Crystal record: In6GaSn2 (C2/m)

The starting structure is a calculated one from the Alexandria database (agm005652748).

Structure relaxed by PBEsol in our DFT code. Relaxed separately: r2SCAN (VASP).

Computing times, on virtual CPUs of a shared AMD EPYC server
Method | k-points | One run
PBEsol (our DFT code) | 10×10×3 | 94 s on 1 CPU
mBEEF (VASP) | 10×10×3 | not given
r2SCAN (VASP) | 10×10×3 | not given
HSE06 (our DFT code) | 10×10×3 | 79 s on 12 CPUs
One run is the wall time to compute the 9-atom cell from scratch, at fixed geometry with those k-points, plus any analysis of its bands, orbitals and charges, which differs between methods.

The density of states is a broadened average over interpolated bands, and can be 20% or more from the value at the Fermi level itself.

The crystal is monoclinic (C2/m). Its primitive cell in JSON:
{"lattice_angstrom": [[0.0, -3.459, 0.0], [-6.4221, -1.7295, -0.1357], [2.9021, 0.0, -10.0486]], "species": ["Ga", "In", "In", "In", "In", "In", "In", "Sn", "Sn"], "fractional": [[0.0, 0.0, 0.0], [0.0107, 0.9786, 0.6584], [0.9893, 0.0214, 0.3416], [0.3233, 0.3533, 0.5732], [0.6767, 0.6467, 0.4268], [0.3458, 0.3084, 0.8873], [0.6542, 0.6916, 0.1127], [0.3409, 0.3181, 0.197], [0.6591, 0.6819, 0.803]]}

At 0 K, PBEsol finds almost no stiffness against one strain.

Property | PBEsol | r2SCAN
Formation energy (eV/atom) | 0.004 | 0.071
Volume per atom (Å³) | 24.95 | 25.76
Density of states at E_F (states/eV per atom) | 0.41 | 0.40
Highest phonon at Γ (cm⁻¹) | 129 | n/a

It has no band gap in PBEsol. It has none in HSE06 either. With 13×13×4 k-points in place of 10×10×3, PBEsol gives a density of states at E_F of 0.48 states/eV per atom. The machine-learned potential SevenNet-0 has no result, as it relaxes the parent to another structure.